MnNiBi2 (P-3m1)

MnNiBi2 was built from MnNiAs2 (P-3m1; itself made from NiAs by substitution) by replacing As by Bi.

We optimised the atoms and lattice with plane-wave PBE in VASP, keeping the symmetry. We then ran r2SCAN (VASP) on the result. For comparison we relaxed it with the machine-learned potential SevenNet-l3i5.

Computing times, on virtual CPUs of a shared server
Method | k-points | One run
PBE (VASP) | 12×12×7 | 2.8 min on 2 CPUs
r2SCAN (VASP) | 12×12×7 | 5.6 min on 6 CPUs
SevenNet-l3i5 | n/a | under 1 s on 1 CPU
One run is the wall time to compute the 4-atom cell from scratch, at fixed geometry with those k-points, plus any analysis of its bands, orbitals and charges, which differs between methods.

The density of states is a broadened average over interpolated bands, and can be 20% or more from the value at the Fermi level itself. The formation energy's elemental references include antiferromagnetic fcc Mn. The Fermi velocity is from interpolated bands, which at times puts it 10 to 20% too low. The spins were started parallel, and another order may lie lower.

Property | PBE | SevenNet-l3i5 | r2SCAN
Formation energy (eV/atom) | 0.106 | 0.072 | n/a
Spin moment per atom (μB) | 1.01 | n/a | 1.11
Volume per atom (Å³) | 21.72 | 21.62 | n/a
Bulk modulus (GPa) | n/a | 76 | n/a
Density of states at E_F (states/eV per atom) | 0.69 | n/a | 0.52
Mean Fermi velocity (10⁵ m/s) | 4.8 | n/a | 5.4

It has no band gap in PBE. With 17×17×10 k-points in place of 12×12×7, PBE gives a mean Fermi velocity of 5.2 × 10⁵ m/s.

At 0 K, SevenNet-l3i5 finds no imaginary vibration in a supercell of 32 atoms. In PBE it is unstable against its elements.

The crystal is trigonal (P-3m1). Its primitive cell in JSON:
{"lattice_angstrom": [[-4.3143, 0.0, 0.0], [2.1571, -3.7363, 0.0], [0.0, 0.0, 5.3904]], "species": ["Mn", "Ni", "Bi", "Bi"], "fractional": [[0.0, 0.0, 0.0], [0.0, 0.0, 0.5], [0.3333, 0.6667, 0.2682], [0.6667, 0.3333, 0.7318]]}